Relaxed structures: CaCu3Ti4O12

Biaxial strain was applied to CaCu3Ti4O12 in the (001) plane. Positive strain is tensile. The atoms and the rest of the lattice relaxed, so that the only stress is the imposed one.

CaCu3Ti4O12 (Im-3), -0.75% biaxial strain in the (001) plane, spin-polarized, relaxed in PBE (VASP):
{"group": "Immm", "cell": {"a": 7.404, "b": 7.404, "c": 7.497}, "sites": [["Ca", "2a", 0, 0, 0], ["Cu", "2b", 0, 0.5, 0.5], ["Cu", "2c", 0, 0, 0.5], ["Cu", "2d", 0, 0.5, 0], ["O", "8l", 0, 0.1772, 0.3025], ["O", "8m", 0.1969, 0.5, 0.3228], ["O", "8n", 0.1782, 0.3021, 0], ["Ti", "8k", 0.25, 0.25, 0.25]]}

CaCu3Ti4O12 (Im-3), +0.75% biaxial strain in the (001) plane, spin-polarized, relaxed in PBE (VASP):
{"group": "Immm", "cell": {"a": 7.425, "b": 7.516, "c": 7.516}, "sites": [["Ca", "2a", 0, 0, 0], ["Cu", "2b", 0, 0.5, 0.5], ["Cu", "2c", 0, 0, 0.5], ["Cu", "2d", 0, 0.5, 0], ["O", "8l", 0, 0.1772, 0.3029], ["O", "8m", 0.1976, 0.5, 0.3219], ["O", "8n", 0.1782, 0.3019, 0], ["Ti", "8k", 0.25, 0.25, 0.25]]}

CaCu3Ti4O12 (Im-3), +1.5% biaxial strain in the (001) plane, spin-polarized, relaxed in PBE (VASP):
{"group": "Immm", "cell": {"a": 7.391, "b": 7.572, "c": 7.572}, "sites": [["Ca", "2a", 0, 0, 0], ["Cu", "2b", 0, 0.5, 0.5], ["Cu", "2c", 0, 0, 0.5], ["Cu", "2d", 0, 0.5, 0], ["O", "8l", 0, 0.1767, 0.3032], ["O", "8m", 0.1976, 0.5, 0.3215], ["O", "8n", 0.1787, 0.3014, 0], ["Ti", "8k", 0.25, 0.25, 0.25]]}

CaCu3Ti4O12 (Im-3), +1.5% biaxial strain in the (001) plane, other dimensions held, spin-polarized, relaxed in PBE (VASP):
{"group": "Immm", "cell": {"a": 7.46, "b": 7.572, "c": 7.572}, "sites": [["Ca", "2a", 0, 0, 0], ["Cu", "2b", 0, 0.5, 0.5], ["Cu", "2c", 0, 0, 0.5], ["Cu", "2d", 0, 0.5, 0], ["O", "8l", 0, 0.1774, 0.3028], ["O", "8m", 0.1977, 0.5, 0.3216], ["O", "8n", 0.1785, 0.3017, 0], ["Ti", "8k", 0.25, 0.25, 0.25]]}
